Relaxed structures: TaRuRh2

In TaRuRh2, one Ru atom in 8 was replaced by Ir or Pt. All runs used one cell of 32 atoms, in which the atoms and the lattice relaxed.

Ir substituting for Ru in TaRuRh2 (P4/mmm), 1 in 8, relaxed in r2SCAN:
{"group": "I4/mmm", "cell": {"a": 10.887, "c": 7.803}, "sites": [["Ir", "2a", 0, 0, 0], ["Rh", "16k", 0.125, 0.375, 0.25], ["Rh", "16m", 0.125, 0.125, 0.2503], ["Ru", "2b", 0, 0, 0.5], ["Ru", "4c", 0, 0.5, 0], ["Ru", "8h", 0.2494, 0.2494, 0.5], ["Ta", "8i", 0, 0.2512, 0], ["Ta", "8j", 0, 0.25, 0.5]]}

Ir substituting for Ru in TaRuRh2 (P4/mmm), 1 in 8, relaxed in PBEsol:
{"group": "I4/mmm", "cell": {"a": 10.849, "c": 7.75}, "sites": [["Ir", "2a", 0, 0, 0], ["Rh", "16k", 0.125, 0.375, 0.25], ["Rh", "16m", 0.1251, 0.1251, 0.2504], ["Ru", "2b", 0, 0, 0.5], ["Ru", "4c", 0, 0.5, 0], ["Ru", "8h", 0.2495, 0.2495, 0.5], ["Ta", "8i", 0, 0.2511, 0], ["Ta", "8j", 0, 0.25, 0.5]]}

Pt substituting for Ru in TaRuRh2 (P4/mmm), 1 in 8, relaxed in r2SCAN:
{"group": "I4/mmm", "cell": {"a": 10.903, "c": 7.794}, "sites": [["Pt", "2a", 0, 0, 0], ["Rh", "16k", 0.1249, 0.3751, 0.25], ["Rh", "16m", 0.1253, 0.1253, 0.2509], ["Ru", "2b", 0, 0, 0.5], ["Ru", "4c", 0, 0.5, 0], ["Ru", "8h", 0.2491, 0.2491, 0.5], ["Ta", "8i", 0, 0.2536, 0], ["Ta", "8j", 0, 0.2499, 0.5]]}

Pt substituting for Ru in TaRuRh2 (P4/mmm), 1 in 8, relaxed in PBEsol:
{"group": "I4/mmm", "cell": {"a": 10.863, "c": 7.743}, "sites": [["Pt", "2a", 0, 0, 0], ["Rh", "16k", 0.1249, 0.3751, 0.25], ["Rh", "16m", 0.1253, 0.1253, 0.251], ["Ru", "2b", 0, 0, 0.5], ["Ru", "4c", 0, 0.5, 0], ["Ru", "8h", 0.2492, 0.2492, 0.5], ["Ta", "8i", 0, 0.2534, 0], ["Ta", "8j", 0, 0.2499, 0.5]]}
